Computed properties of MnFe3 (Pmm2)

The starting structure is that of Fe (P6_3/mmc), with 1/4 of the Fe replaced by Mn in one ordered arrangement.

How was it computed?
The geometry is from PBEsol (Quantum ESPRESSO, 40 Ry cutoff) under symmetry constraints. Values from the machine-learned potential PET-OMat-S and r2SCAN (VASP) follow a separate relaxation.

Computing times, on virtual CPUs of a shared server
Method | k-points | One run
PBEsol (Quantum ESPRESSO) | 16×10×10 | 2.2 min on 2 CPUs
r2SCAN (VASP) | 16×10×10 | not given
PET-OMat-S | n/a | under 1 s on 1 CPU
One run is the wall time to compute the 4-atom cell from scratch, at fixed geometry with those k-points, plus any analysis of its bands, orbitals and charges, which differs between methods.

The properties listed below are for a state with no moment on Fe or Mn. The formation energy's elemental references include antiferromagnetic fcc Mn. The density of states is a broadened average over interpolated bands, and can be 20% or more from the value at the Fermi level itself. The k-mesh alone can make changes of about 3% in the density of states, so its trend here is hardly resolved.

What does the calculation predict?
Property | Method and value
Formation energy (eV/atom) | PBEsol gives −0.039, PET-OMat-S gives 0.033, r2SCAN gives 0.591
Volume per atom (Å³) | PBEsol gives 9.91, PET-OMat-S gives 10.20, r2SCAN gives 9.97
Bulk modulus (GPa) | PBEsol gives 324, PET-OMat-S gives 227
Density of states at E_F (states/eV per atom) | PBEsol gives 1.10, r2SCAN gives 1.08
Shear modulus (GPa) | PBEsol gives 201, PET-OMat-S gives 137

It has no band gap in PBEsol, and the states at the Fermi level are mainly Fe d and Mn d. The force field MEAM disagrees on the volume per atom, giving 11.89 Å³.

What is known of its stability?
At 0 K, PBEsol finds no imaginary vibration at the zone centre.

Where are the atoms?
The crystal is orthorhombic (Pmm2). Its primitive cell in JSON:
{"lattice_angstrom": [[0.0, -2.4379, 0.0], [0.0, 0.0, 3.8574], [-4.2173, 0.0, 0.0]], "species": ["Mn", "Fe", "Fe", "Fe"], "fractional": [[0.0, 0.0, 0.6644], [0.5, 0.0, 0.1698], [0.0, 0.5, 0.3313], [0.5, 0.5, 0.8345]]}